Relaxed structures: ScCdNi4

A uniaxial stress strained ScCdNi4 along [001]. Positive strain is tensile. The atoms and the rest of the lattice relaxed, so that the only stress is the imposed one.

ScCdNi4 (F-43m), relaxed in LDA (VASP):
{"group": "F-43m", "cell": {"a": 6.708}, "sites": [["Cd", "4c", 0.25, 0.25, 0.25], ["Ni", "16e", 0.1246, 0.1246, 0.6246], ["Sc", "4a", 0, 0, 0]]}

ScCdNi4 (F-43m), relaxed in MS-B86bl (VASP):
{"group": "F-43m", "cell": {"a": 6.825}, "sites": [["Cd", "4c", 0.25, 0.25, 0.25], ["Ni", "16e", 0.1245, 0.1245, 0.6245], ["Sc", "4a", 0, 0, 0]]}

ScCdNi4 (F-43m), relaxed in r2SCAN+SOC (our DFT code):
{"group": "F-43m", "cell": {"a": 6.812}, "sites": [["Cd", "4c", 0.25, 0.25, 0.25], ["Ni", "16e", 0.1245, 0.1245, 0.6245], ["Sc", "4a", 0, 0, 0]]}

ScCdNi4 (F-43m), -2% uniaxial strain along [001], relaxed in r2SCAN (our DFT code):
{"group": "I-4m2", "cell": {"a": 4.849, "c": 6.676}, "sites": [["Cd", "2c", 0, 0.5, 0.25], ["Ni", "8i", 0, 0.249, 0.6246], ["Sc", "2a", 0, 0, 0]]}

ScCdNi4 (F-43m), -2% uniaxial strain along [001], relaxed in PBEsol (our DFT code):
{"group": "I-4m2", "cell": {"a": 4.826, "c": 6.644}, "sites": [["Cd", "2d", 0, 0.5, 0.75], ["Ni", "8i", 0, 0.2491, 0.3753], ["Sc", "2a", 0, 0, 0]]}

ScCdNi4 (F-43m), -2% uniaxial strain along [001], relaxed in HSE06 (our DFT code):
{"group": "I-4m2", "cell": {"a": 4.863, "c": 6.69}, "sites": [["Cd", "2d", 0, 0.5, 0.75], ["Ni", "8i", 0, 0.2489, 0.3752], ["Sc", "2a", 0, 0, 0]]}

ScCdNi4 (F-43m), -1% uniaxial strain along [001], relaxed in r2SCAN (our DFT code):
{"group": "I-4m2", "cell": {"a": 4.833, "c": 6.744}, "sites": [["Cd", "2d", 0, 0.5, 0.75], ["Ni", "8i", 0, 0.249, 0.3755], ["Sc", "2a", 0, 0, 0]]}

ScCdNi4 (F-43m), -1% uniaxial strain along [001], relaxed in PBEsol (our DFT code):
{"group": "I-4m2", "cell": {"a": 4.81, "c": 6.711}, "sites": [["Cd", "2d", 0, 0.5, 0.75], ["Ni", "8i", 0, 0.2491, 0.3754], ["Sc", "2a", 0, 0, 0]]}

ScCdNi4 (F-43m), -1% uniaxial strain along [001], relaxed in HSE06 (our DFT code):
{"group": "I-4m2", "cell": {"a": 4.845, "c": 6.758}, "sites": [["Cd", "2d", 0, 0.5, 0.75], ["Ni", "8i", 0, 0.249, 0.3753], ["Sc", "2a", 0, 0, 0]]}

ScCdNi4 (F-43m), +1% uniaxial strain along [001], relaxed in r2SCAN (our DFT code):
{"group": "I-4m2", "cell": {"a": 4.801, "c": 6.88}, "sites": [["Cd", "2d", 0, 0.5, 0.75], ["Ni", "8i", 0, 0.249, 0.3755], ["Sc", "2a", 0, 0, 0]]}

ScCdNi4 (F-43m), +1% uniaxial strain along [001], relaxed in PBEsol (our DFT code):
{"group": "I-4m2", "cell": {"a": 4.778, "c": 6.847}, "sites": [["Cd", "2d", 0, 0.5, 0.75], ["Ni", "8i", 0, 0.2492, 0.3754], ["Sc", "2a", 0, 0, 0]]}

ScCdNi4 (F-43m), +1% uniaxial strain along [001], relaxed in HSE06 (our DFT code):
{"group": "I-4m2", "cell": {"a": 4.81, "c": 6.895}, "sites": [["Cd", "2d", 0, 0.5, 0.75], ["Ni", "8i", 0, 0.2493, 0.3755], ["Sc", "2a", 0, 0, 0]]}

ScCdNi4 (F-43m), +2% uniaxial strain along [001], relaxed in r2SCAN (our DFT code):
{"group": "I-4m2", "cell": {"a": 4.787, "c": 6.948}, "sites": [["Cd", "2d", 0, 0.5, 0.75], ["Ni", "8i", 0, 0.249, 0.3755], ["Sc", "2a", 0, 0, 0]]}

ScCdNi4 (F-43m), +2% uniaxial strain along [001], relaxed in PBEsol (our DFT code):
{"group": "I-4m2", "cell": {"a": 4.764, "c": 6.915}, "sites": [["Cd", "2d", 0, 0.5, 0.75], ["Ni", "8i", 0, 0.2492, 0.3754], ["Sc", "2a", 0, 0, 0]]}

ScCdNi4 (F-43m), +2% uniaxial strain along [001], relaxed in LDA (VASP):
{"group": "I-4m2", "cell": {"a": 4.713, "c": 6.842}, "sites": [["Cd", "2d", 0, 0.5, 0.75], ["Ni", "8i", 0, 0.2493, 0.3755], ["Sc", "2a", 0, 0, 0]]}

ScCdNi4 (F-43m), +2% uniaxial strain along [001], relaxed in MS-B86bl (VASP):
{"group": "I-4m2", "cell": {"a": 4.796, "c": 6.961}, "sites": [["Cd", "2d", 0, 0.5, 0.75], ["Ni", "8i", 0, 0.2489, 0.3754], ["Sc", "2a", 0, 0, 0]]}

ScCdNi4 (F-43m), +2% uniaxial strain along [001], relaxed in r2SCAN+SOC (our DFT code):
{"group": "I-4m2", "cell": {"a": 4.787, "c": 6.948}, "sites": [["Cd", "2d", 0, 0.5, 0.75], ["Ni", "8i", 0, 0.249, 0.3755], ["Sc", "2a", 0, 0, 0]]}

ScCdNi4 (F-43m), +2% uniaxial strain along [001], relaxed in HSE06 (our DFT code):
{"group": "I-4m2", "cell": {"a": 4.794, "c": 6.963}, "sites": [["Cd", "2d", 0, 0.5, 0.75], ["Ni", "8i", 0, 0.2493, 0.3756], ["Sc", "2a", 0, 0, 0]]}

ScCdNi4 (F-43m), +2% uniaxial strain along [001], relaxed in WC (SIESTA):
{"group": "I-4m2", "cell": {"a": 4.767, "c": 6.919}, "sites": [["Cd", "2d", 0, 0.5, 0.75], ["Ni", "8i", 0, 0.2492, 0.3753], ["Sc", "2a", 0, 0, 0]]}

ScCdNi4 (F-43m), +2% uniaxial strain along [001], other dimensions held, relaxed in r2SCAN (our DFT code):
{"group": "I-4m2", "cell": {"a": 4.817, "c": 6.948}, "sites": [["Cd", "2d", 0, 0.5, 0.75], ["Ni", "8i", 0, 0.249, 0.3755], ["Sc", "2a", 0, 0, 0]]}

ScCdNi4 (F-43m), +2% uniaxial strain along [001], other dimensions held, relaxed in PBEsol (our DFT code):
{"group": "I-4m2", "cell": {"a": 4.794, "c": 6.915}, "sites": [["Cd", "2d", 0, 0.5, 0.75], ["Ni", "8i", 0, 0.2492, 0.3754], ["Sc", "2a", 0, 0, 0]]}

ScCdNi4 (F-43m), +2% uniaxial strain along [001], other dimensions held, relaxed in HSE06 (our DFT code):
{"group": "I-4m2", "cell": {"a": 4.827, "c": 6.963}, "sites": [["Cd", "2d", 0, 0.5, 0.75], ["Ni", "8i", 0, 0.2493, 0.3756], ["Sc", "2a", 0, 0, 0]]}
